Relaxed structures: AlSb

Biaxial strain was applied to AlSb in the (11-20) plane. Positive strain is tensile. The atoms and the rest of the lattice relaxed, so that the only stress is the imposed one.

AlSb (P63mc), -1% biaxial strain in the (11-20) plane, relaxed in PBEsol (VASP):
{"group": "Cmc2_1", "cell": {"a": 4.38, "b": 7.457, "c": 7.089}, "sites": [["Al", "4a", 0, 0.3339, 0.0001], ["Sb", "4a", 0, 0.3307, 0.6248]]}

AlSb (P63mc), -0.5% biaxial strain in the (11-20) plane, relaxed in PBEsol (VASP):
{"group": "Cmc2_1", "cell": {"a": 4.364, "b": 7.495, "c": 7.125}, "sites": [["Al", "4a", 0, 0.3336, 0.9998], ["Sb", "4a", 0, 0.3321, 0.6251]]}

AlSb (P63mc), +0.5% biaxial strain in the (11-20) plane, relaxed in PBEsol (VASP):
{"group": "Cmc2_1", "cell": {"a": 4.334, "b": 7.57, "c": 7.196}, "sites": [["Al", "4a", 0, 0.3332, 0.4992], ["Sb", "4a", 0, 0.3344, 0.1257]]}

AlSb (P63mc), +1% biaxial strain in the (11-20) plane, relaxed in PBEsol (VASP):
{"group": "Cmc2_1", "cell": {"a": 4.321, "b": 7.608, "c": 7.232}, "sites": [["Al", "4a", 0, 0.3331, 0.4989], ["Sb", "4a", 0, 0.3354, 0.126]]}

AlSb (P63mc), +1% biaxial strain in the (11-20) plane, other dimensions held, relaxed in PBEsol (VASP):
{"group": "Cmc2_1", "cell": {"a": 4.349, "b": 7.608, "c": 7.232}, "sites": [["Al", "4a", 0, 0.3332, 0.4991], ["Sb", "4a", 0, 0.3346, 0.1258]]}
